Relaxed structures: Ge4SSeTe2

In Ge4SSeTe2, one Te atom in 8 (site 1 of 2) was replaced by P, I or Bi. All runs used one cell of 32 atoms, in which the atoms and the lattice relaxed.

Ge4SSeTe2 (R3m), relaxed in r2SCAN+rVV10:
{"group": "R3m", "cell": {"a": 4.016, "c": 41.865}, "sites": [["Ge", "3a", 0, 0, 0.2402], ["Ge", "3a", 0, 0, 0.4937], ["Ge", "3a", 0, 0, 0.7522], ["Ge", "3a", 0, 0, 0.9956], ["S", "3a", 0, 0, 0.1334], ["Se", "3a", 0, 0, 0.8764], ["Te", "3a", 0, 0, 0.3824], ["Te", "3a", 0, 0, 0.626]]}

P substituting for Te (site 1 of 2) in Ge4SSeTe2 (R3m), 1 in 8, relaxed in r2SCAN:
{"group": "R3m", "cell": {"a": 7.93, "c": 43.096}, "sites": [["Ge", "3a", 0, 0, 0.0065], ["Ge", "3a", 0, 0, 0.249], ["Ge", "3a", 0, 0, 0.5059], ["Ge", "3a", 0, 0, 0.76], ["Ge", "9b", 0.0006, 0.5003, 0.5053], ["Ge", "9b", 0.0032, 0.5016, 0.2491], ["Ge", "9b", 0.035, 0.5175, 0.0084], ["Ge", "9b", 0.1688, 0.3376, 0.0909], ["P", "3a", 0, 0, 0.3727], ["S", "3a", 0, 0, 0.8647], ["S", "9b", 0.1671, 0.3341, 0.1992], ["Se", "3a", 0, 0, 0.1202], ["Se", "9b", 0.0006, 0.5003, 0.1226], ["Te", "3a", 0, 0, 0.6178], ["Te", "9b", 0.0007, 0.5003, 0.3743], ["Te", "9b", 0.167, 0.3341, 0.9513]]}

P substituting for Te (site 1 of 2) in Ge4SSeTe2 (R3m), 1 in 8, relaxed in PBEsol:
{"group": "R3m", "cell": {"a": 7.908, "c": 40.308}, "sites": [["Ge", "3a", 0, 0, 0.2409], ["Ge", "3a", 0, 0, 0.4948], ["Ge", "3a", 0, 0, 0.7549], ["Ge", "3a", 0, 0, 0.9972], ["Ge", "9b", 0.0078, 0.5039, 0.2436], ["Ge", "9b", 0.1674, 0.3348, 0.8289], ["Ge", "9b", 0.1707, 0.3414, 0.0868], ["Ge", "9b", 0.1856, 0.3712, 0.3267], ["P", "3a", 0, 0, 0.6245], ["S", "3a", 0, 0, 0.1328], ["S", "9b", 0.0003, 0.5002, 0.1318], ["Se", "3a", 0, 0, 0.8773], ["Se", "9b", 0.1674, 0.3349, 0.2082], ["Te", "3a", 0, 0, 0.38], ["Te", "9b", 0.0012, 0.5006, 0.3817], ["Te", "9b", 0.1673, 0.3346, 0.9582]]}

P substituting for Te (site 1 of 2) in Ge4SSeTe2 (R3m), 1 in 8, relaxed in r2SCAN+rVV10:
{"group": "R3m", "cell": {"a": 7.917, "c": 41.868}, "sites": [["Ge", "3a", 0, 0, 0.0057], ["Ge", "3a", 0, 0, 0.2597], ["Ge", "3a", 0, 0, 0.5053], ["Ge", "3a", 0, 0, 0.7478], ["Ge", "9b", 0.001, 0.5005, 0.0051], ["Ge", "9b", 0.0049, 0.5025, 0.7483], ["Ge", "9b", 0.0359, 0.5179, 0.5077], ["Ge", "9b", 0.1693, 0.3387, 0.5905], ["P", "3a", 0, 0, 0.8735], ["S", "3a", 0, 0, 0.3656], ["S", "9b", 0.1671, 0.3342, 0.6999], ["Se", "3a", 0, 0, 0.621], ["Se", "9b", 0.0009, 0.5004, 0.6234], ["Te", "3a", 0, 0, 0.1187], ["Te", "9b", 0.0011, 0.5006, 0.8745], ["Te", "9b", 0.167, 0.3341, 0.4514]]}

I substituting for Te (site 1 of 2) in Ge4SSeTe2 (R3m), 1 in 8, relaxed in r2SCAN:
{"group": "R3m", "cell": {"a": 8.064, "c": 43.085}, "sites": [["Ge", "3a", 0, 0, 0.2389], ["Ge", "3a", 0, 0, 0.4924], ["Ge", "3a", 0, 0, 0.7524], ["Ge", "3a", 0, 0, 0.996], ["Ge", "9b", 0.0038, 0.5019, 0.4922], ["Ge", "9b", 0.0077, 0.5039, 0.7523], ["Ge", "9b", 0.024, 0.512, 0.9984], ["Ge", "9b", 0.1676, 0.3351, 0.5717], ["I", "3a", 0, 0, 0.627], ["S", "3a", 0, 0, 0.1308], ["S", "9b", 0.1682, 0.3363, 0.4667], ["Se", "3a", 0, 0, 0.8747], ["Se", "9b", 0.0001, 0.5, 0.8761], ["Te", "3a", 0, 0, 0.3814], ["Te", "9b", 0.1668, 0.3335, 0.7169], ["Te", "9b", 0.167, 0.334, 0.9611]]}

I substituting for Te (site 1 of 2) in Ge4SSeTe2 (R3m), 1 in 8, relaxed in PBEsol:
{"group": "R3m", "cell": {"a": 8.038, "c": 40.262}, "sites": [["Ge", "3a", 0, 0, 0.2402], ["Ge", "3a", 0, 0, 0.4938], ["Ge", "3a", 0, 0, 0.7547], ["Ge", "3a", 0, 0, 0.997], ["Ge", "9b", 0.0052, 0.5026, 0.494], ["Ge", "9b", 0.0116, 0.5058, 0.7559], ["Ge", "9b", 0.0215, 0.5108, 0.0003], ["Ge", "9b", 0.1681, 0.3361, 0.5731], ["I", "3a", 0, 0, 0.6251], ["S", "3a", 0, 0, 0.1297], ["S", "9b", 0.1678, 0.3356, 0.4645], ["Se", "3a", 0, 0, 0.8727], ["Se", "9b", 0.1667, 0.3334, 0.2069], ["Te", "3a", 0, 0, 0.3822], ["Te", "9b", 0.167, 0.3341, 0.7154], ["Te", "9b", 0.1671, 0.3342, 0.9583]]}

I substituting for Te (site 1 of 2) in Ge4SSeTe2 (R3m), 1 in 8, relaxed in r2SCAN+rVV10:
{"group": "R3m", "cell": {"a": 8.045, "c": 41.968}, "sites": [["Ge", "3a", 0, 0, 0.2394], ["Ge", "3a", 0, 0, 0.493], ["Ge", "3a", 0, 0, 0.753], ["Ge", "3a", 0, 0, 0.9962], ["Ge", "9b", 0.0042, 0.5021, 0.4928], ["Ge", "9b", 0.0093, 0.5047, 0.7532], ["Ge", "9b", 0.0234, 0.5117, 0.9988], ["Ge", "9b", 0.1678, 0.3357, 0.5722], ["I", "3a", 0, 0, 0.6264], ["S", "3a", 0, 0, 0.1306], ["S", "9b", 0.1681, 0.3362, 0.4662], ["Se", "3a", 0, 0, 0.8742], ["Se", "9b", 0.1667, 0.3334, 0.2088], ["Te", "3a", 0, 0, 0.3817], ["Te", "9b", 0.1668, 0.3336, 0.7163], ["Te", "9b", 0.1669, 0.3338, 0.9601]]}

Bi substituting for Te (site 1 of 2) in Ge4SSeTe2 (R3m), 1 in 8, relaxed in r2SCAN:
{"group": "R3m", "cell": {"a": 8.009, "c": 43.303}, "sites": [["Bi", "3a", 0, 0, 0.3758], ["Ge", "3a", 0, 0, 0.0053], ["Ge", "3a", 0, 0, 0.2485], ["Ge", "3a", 0, 0, 0.5065], ["Ge", "3a", 0, 0, 0.7602], ["Ge", "9b", 0.0015, 0.5007, 0.2484], ["Ge", "9b", 0.0042, 0.5021, 0.006], ["Ge", "9b", 0.1671, 0.3341, 0.8394], ["Ge", "9b", 0.1681, 0.3362, 0.0934], ["S", "3a", 0, 0, 0.8653], ["S", "9b", 0, 0.5, 0.8657], ["Se", "3a", 0, 0, 0.1234], ["Se", "9b", 0.167, 0.3341, 0.4566], ["Te", "3a", 0, 0, 0.6169], ["Te", "9b", 0.0005, 0.5002, 0.6167], ["Te", "9b", 0.0015, 0.5007, 0.3732]]}

Bi substituting for Te (site 1 of 2) in Ge4SSeTe2 (R3m), 1 in 8, relaxed in PBEsol:
{"group": "R3m", "cell": {"a": 7.987, "c": 40.433}, "sites": [["Bi", "3a", 0, 0, 0.3764], ["Ge", "3a", 0, 0, 0.0028], ["Ge", "3a", 0, 0, 0.2457], ["Ge", "3a", 0, 0, 0.5056], ["Ge", "3a", 0, 0, 0.7591], ["Ge", "9b", 0.0017, 0.5008, 0.2454], ["Ge", "9b", 0.0032, 0.5016, 0.0031], ["Ge", "9b", 0.1672, 0.3343, 0.8387], ["Ge", "9b", 0.1678, 0.3357, 0.0925], ["S", "3a", 0, 0, 0.868], ["S", "9b", 0.0003, 0.5001, 0.868], ["Se", "3a", 0, 0, 0.1263], ["Se", "9b", 0.1673, 0.3346, 0.4592], ["Te", "3a", 0, 0, 0.6178], ["Te", "9b", 0.0011, 0.5005, 0.3748], ["Te", "9b", 0.0011, 0.5006, 0.6176]]}

Bi substituting for Te (site 1 of 2) in Ge4SSeTe2 (R3m), 1 in 8, relaxed in r2SCAN+rVV10:
{"group": "R3m", "cell": {"a": 7.99, "c": 42.143}, "sites": [["Bi", "3a", 0, 0, 0.6239], ["Ge", "3a", 0, 0, 0.2401], ["Ge", "3a", 0, 0, 0.4938], ["Ge", "3a", 0, 0, 0.7523], ["Ge", "3a", 0, 0, 0.9955], ["Ge", "9b", 0.0009, 0.5005, 0.4942], ["Ge", "9b", 0.0025, 0.5012, 0.2403], ["Ge", "9b", 0.1676, 0.3351, 0.0858], ["Ge", "9b", 0.1688, 0.3376, 0.3282], ["S", "3a", 0, 0, 0.1338], ["S", "9b", 0.1668, 0.3335, 0.4669], ["Se", "3a", 0, 0, 0.8758], ["Se", "9b", 0.0008, 0.5004, 0.876], ["Te", "3a", 0, 0, 0.3828], ["Te", "9b", 0.167, 0.334, 0.7163], ["Te", "9b", 0.1673, 0.3347, 0.9596]]}
